Relaxed structures: MnPdNi

Hydrostatic pressure was applied to MnPdNi. The atoms and the lattice relaxed at each pressure.

MnPdNi (C2/m), spin-polarized, relaxed in r2SCAN (VASP):
{"group": "C2/m", "cell": {"a": 9.422, "b": 2.824, "c": 6.387, "beta": 109.22}, "sites": [["Mn", "4i", 0.0274, 0, 0.2532], ["Ni", "4i", 0.1538, 0.5, 0.034], ["Pd", "4i", 0.171, 0.5, 0.6217]]}

MnPdNi (C2/m), spin-polarized, relaxed in PBEsol (VASP):
{"group": "C2/m", "cell": {"a": 9.327, "b": 2.749, "c": 6.329, "beta": 109.18}, "sites": [["Mn", "4i", 0.0297, 0, 0.2543], ["Ni", "4i", 0.149, 0.5, 0.0318], ["Pd", "4i", 0.1704, 0.5, 0.6221]]}

MnPdNi (C2/m), at 2.5 GPa, spin-polarized, relaxed in r2SCAN (VASP):
{"group": "C2/m", "cell": {"a": 9.372, "b": 2.807, "c": 6.361, "beta": 109.27}, "sites": [["Mn", "4i", 0.0272, 0, 0.2528], ["Ni", "4i", 0.1537, 0.5, 0.0343], ["Pd", "4i", 0.1708, 0.5, 0.6212]]}

MnPdNi (C2/m), at 2.5 GPa, spin-polarized, relaxed in PBEsol (VASP):
{"group": "C2/m", "cell": {"a": 9.278, "b": 2.736, "c": 6.305, "beta": 109.23}, "sites": [["Mn", "4i", 0.0296, 0, 0.254], ["Ni", "4i", 0.149, 0.5, 0.0322], ["Pd", "4i", 0.1701, 0.5, 0.6216]]}

MnPdNi (C2/m), at 5 GPa, spin-polarized, relaxed in r2SCAN (VASP):
{"group": "C2/m", "cell": {"a": 9.329, "b": 2.792, "c": 6.333, "beta": 109.3}, "sites": [["Mn", "4i", 0.0272, 0, 0.2526], ["Ni", "4i", 0.1535, 0.5, 0.0345], ["Pd", "4i", 0.1706, 0.5, 0.6208]]}

MnPdNi (C2/m), at 5 GPa, spin-polarized, relaxed in PBEsol (VASP):
{"group": "C2/m", "cell": {"a": 9.235, "b": 2.726, "c": 6.273, "beta": 109.24}, "sites": [["Mn", "4i", 0.0296, 0, 0.2538], ["Ni", "4i", 0.149, 0.5, 0.0324], ["Pd", "4i", 0.1699, 0.5, 0.6212]]}

MnPdNi (C2/m), at 7.5 GPa, spin-polarized, relaxed in r2SCAN (VASP):
{"group": "C2/m", "cell": {"a": 9.29, "b": 2.779, "c": 6.307, "beta": 109.31}, "sites": [["Mn", "4i", 0.0273, 0, 0.2525], ["Ni", "4i", 0.1533, 0.5, 0.0345], ["Pd", "4i", 0.1705, 0.5, 0.6206]]}

MnPdNi (C2/m), at 7.5 GPa, spin-polarized, relaxed in PBEsol (VASP):
{"group": "C2/m", "cell": {"a": 9.189, "b": 2.714, "c": 6.255, "beta": 109.32}, "sites": [["Mn", "4i", 0.0293, 0, 0.2534], ["Ni", "4i", 0.149, 0.5, 0.033], ["Pd", "4i", 0.1696, 0.5, 0.6207]]}
